Relaxed structures: SnGe2Si2

In SnGe2Si2 at 1 GPa, every Sn atom was replaced by C or Pb. Each began in the structure of SnGe2Si2, and the atoms and the lattice relaxed at 1 GPa within its symmetry.

CGe2Si2 (R3m), at 1 GPa, relaxed in PBE:
{"group": "R3m", "cell": {"a": 3.599, "c": 45.638}, "sites": [["C", "3a", 0, 0, 0.0527], ["C", "3a", 0, 0, 0.8469], ["Ge", "3a", 0, 0, 0.0083], ["Ge", "3a", 0, 0, 0.2439], ["Ge", "3a", 0, 0, 0.4498], ["Ge", "3a", 0, 0, 0.6014], ["Si", "3a", 0, 0, 0.1914], ["Si", "3a", 0, 0, 0.3975], ["Si", "3a", 0, 0, 0.6533], ["Si", "3a", 0, 0, 0.8049]]}

PbGe2Si2 (R3m), at 1 GPa, relaxed in PBE:
{"group": "R3m", "cell": {"a": 4.144, "c": 51.061}, "sites": [["Ge", "3a", 0, 0, 0.2515], ["Ge", "3a", 0, 0, 0.4503], ["Ge", "3a", 0, 0, 0.6004], ["Ge", "3a", 0, 0, 0.9952], ["Pb", "3a", 0, 0, 0.0491], ["Pb", "3a", 0, 0, 0.8504], ["Si", "3a", 0, 0, 0.2044], ["Si", "3a", 0, 0, 0.403], ["Si", "3a", 0, 0, 0.6478], ["Si", "3a", 0, 0, 0.7978]]}
